Relaxed structures: Si2GeSn

In Si2GeSn, one Ge atom in 8 was replaced by P, As or Bi. All runs used one cell of 32 atoms, in which the atoms and the lattice relaxed.

Si2GeSn (P-4m2), relaxed in PBEsol (GPAW):
{"group": "P-4m2", "cell": {"a": 4.077, "c": 5.796}, "sites": [["Ge", "1d", 0, 0, 0.5], ["Si", "2g", 0, 0.5, 0.268], ["Sn", "1b", 0.5, 0.5, 0]]}

P substituting for Ge in Si2GeSn (P-4m2), 1 in 8, relaxed in PBEsol (GPAW):
{"group": "I-42m", "cell": {"a": 11.561, "c": 11.461}, "sites": [["Ge", "2a", 0, 0, 0], ["Ge", "4c", 0, 0.5, 0], ["Ge", "8i", 0.2494, 0.2494, 0.4988], ["P", "2b", 0, 0, 0.5], ["Si", "8i", 0.122, 0.122, 0.611], ["Si", "8i", 0.1254, 0.1254, 0.1149], ["Si", "16j", 0.1246, 0.3737, 0.8831], ["Sn", "16j", 0.0013, 0.2482, 0.2517]]}

As substituting for Ge in Si2GeSn (P-4m2), 1 in 8, relaxed in PBEsol (GPAW):
{"group": "I-42m", "cell": {"a": 11.595, "c": 11.525}, "sites": [["As", "2b", 0, 0, 0.5], ["Ge", "2a", 0, 0, 0], ["Ge", "4c", 0, 0.5, 0], ["Ge", "8i", 0.249, 0.249, 0.9988], ["Si", "8i", 0.1247, 0.1247, 0.1154], ["Si", "8i", 0.1271, 0.1271, 0.6161], ["Si", "16j", 0.1245, 0.3746, 0.8839], ["Sn", "16j", 0.0012, 0.2498, 0.2503]]}

Bi substituting for Ge in Si2GeSn (P-4m2), 1 in 8, relaxed in PBEsol (GPAW):
{"group": "I-42m", "cell": {"a": 11.661, "c": 11.636}, "sites": [["Bi", "2b", 0, 0, 0.5], ["Ge", "2a", 0, 0, 0], ["Ge", "4c", 0, 0.5, 0], ["Ge", "8i", 0.2457, 0.2457, 0.9991], ["Si", "8i", 0.1228, 0.1228, 0.1163], ["Si", "8i", 0.1379, 0.1379, 0.6266], ["Si", "16j", 0.1241, 0.3757, 0.3856], ["Sn", "16j", 0.0013, 0.2531, 0.2478]]}
